Relaxed structures: Hf2SSe3

One point defect at a time was put into Hf2SSe3: S vacancy; Se-on-S antisite; Se vacancy (site 2 of 3). The perfect cell has 24 atoms. Its lattice was held, and the atoms relaxed.

A neutral S vacancy in Hf2SSe3 (P3m1), 24-atom cell, spin-polarized, relaxed in r2SCAN+D3(BJ) (VASP):
{"group": "P3m1", "cell": {"a": 7.426, "c": 12.233}, "sites": [["Hf", "1b", "1/3", "2/3", 0.0046], ["Hf", "1b", "1/3", "2/3", 0.4895], ["Hf", "3d", 0.3334, 0.1667, 0.0022], ["Hf", "3d", 0.3445, 0.1723, 0.4942], ["S", "3d", 0.5013, 0.0026, 0.3786], ["Se", "1a", 0, 0, 0.8741], ["Se", "1c", "2/3", "1/3", 0.13], ["Se", "1c", "2/3", "1/3", 0.6262], ["Se", "3d", 0.0015, 0.5008, 0.8748], ["Se", "3d", 0.1651, 0.3303, 0.618], ["Se", "3d", 0.1659, 0.3317, 0.1314]]}

A neutral S vacancy in Hf2SSe3 (P3m1), 24-atom cell, spin-polarized, relaxed in rev-vdW-DF2 (VASP):
{"group": "P3m1", "cell": {"a": 7.411, "c": 12.168}, "sites": [["Hf", "1b", "1/3", "2/3", 0.0045], ["Hf", "1b", "1/3", "2/3", 0.4903], ["Hf", "3d", 0.3334, 0.1667, 0.0015], ["Hf", "3d", 0.3445, 0.1723, 0.4941], ["S", "3d", 0.5013, 0.0026, 0.3766], ["Se", "1a", 0, 0, 0.8705], ["Se", "1c", "2/3", "1/3", 0.1322], ["Se", "1c", "2/3", "1/3", 0.6291], ["Se", "3d", 0.0019, 0.5009, 0.8713], ["Se", "3d", 0.165, 0.33, 0.6213], ["Se", "3d", 0.1657, 0.3313, 0.1337]]}

A neutral Se-on-S antisite in Hf2SSe3 (P3m1), 24-atom cell, relaxed in r2SCAN+D3(BJ) (VASP):
{"group": "P3m1", "cell": {"a": 7.426, "c": 12.233}, "sites": [["Hf", "1b", "1/3", "2/3", 0.0007], ["Hf", "1b", "1/3", "2/3", 0.493], ["Hf", "3d", 0.3334, 0.1667, 0.0018], ["Hf", "3d", 0.336, 0.168, 0.4943], ["S", "3d", 0, 0.5, 0.3818], ["Se", "1a", 0, 0, 0.3674], ["Se", "1a", 0, 0, 0.874], ["Se", "1c", "2/3", "1/3", 0.13], ["Se", "1c", "2/3", "1/3", 0.6243], ["Se", "3d", 0.1663, 0.3326, 0.6229], ["Se", "3d", 0.1672, 0.3343, 0.1293], ["Se", "3d", 0.5003, 0.0006, 0.8735]]}

A neutral Se-on-S antisite in Hf2SSe3 (P3m1), 24-atom cell, relaxed in rev-vdW-DF2 (VASP):
{"group": "P3m1", "cell": {"a": 7.411, "c": 12.168}, "sites": [["Hf", "1b", "1/3", "2/3", 0.0002], ["Hf", "1b", "1/3", "2/3", 0.493], ["Hf", "3d", 0.3334, 0.1667, 0.0015], ["Hf", "3d", 0.336, 0.168, 0.4944], ["S", "3d", 0.0001, 0.5001, 0.3798], ["Se", "1a", 0, 0, 0.3647], ["Se", "1a", 0, 0, 0.8709], ["Se", "1c", "2/3", "1/3", 0.1327], ["Se", "1c", "2/3", "1/3", 0.6273], ["Se", "3d", 0.1663, 0.3326, 0.626], ["Se", "3d", 0.1672, 0.3345, 0.1318], ["Se", "3d", 0.5004, 0.0007, 0.8702]]}

A neutral Se vacancy (site 2 of 3) in Hf2SSe3 (P3m1), 24-atom cell, spin-polarized, relaxed in r2SCAN+D3(BJ) (VASP):
{"group": "P3m1", "cell": {"a": 7.426, "c": 12.233}, "sites": [["Hf", "1b", "1/3", "2/3", 0.0005], ["Hf", "1b", "1/3", "2/3", 0.4931], ["Hf", "3d", 0.3334, 0.1667, 0.4914], ["Hf", "3d", 0.3406, 0.1703, 0.005], ["S", "1a", 0, 0, 0.3795], ["S", "3d", 0.0011, 0.5005, 0.38], ["Se", "1c", "2/3", "1/3", 0.1341], ["Se", "1c", "2/3", "1/3", 0.6209], ["Se", "3d", 0.1657, 0.3315, 0.1285], ["Se", "3d", 0.166, 0.332, 0.6221], ["Se", "3d", 0.5016, 0.0032, 0.8733]]}

A neutral Se vacancy (site 2 of 3) in Hf2SSe3 (P3m1), 24-atom cell, spin-polarized, relaxed in rev-vdW-DF2 (VASP):
{"group": "P3m1", "cell": {"a": 7.411, "c": 12.168}, "sites": [["Hf", "1b", "1/3", "2/3", 0.001], ["Hf", "1b", "1/3", "2/3", 0.493], ["Hf", "3d", 0.3333, 0.1667, 0.4909], ["Hf", "3d", 0.3403, 0.1702, 0.0046], ["S", "1a", 0, 0, 0.3767], ["S", "3d", 0.0013, 0.5007, 0.3774], ["Se", "1c", "2/3", "1/3", 0.1363], ["Se", "1c", "2/3", "1/3", 0.6235], ["Se", "3d", 0.1656, 0.3312, 0.1314], ["Se", "3d", 0.1659, 0.3317, 0.6247], ["Se", "3d", 0.5016, 0.0033, 0.8705]]}
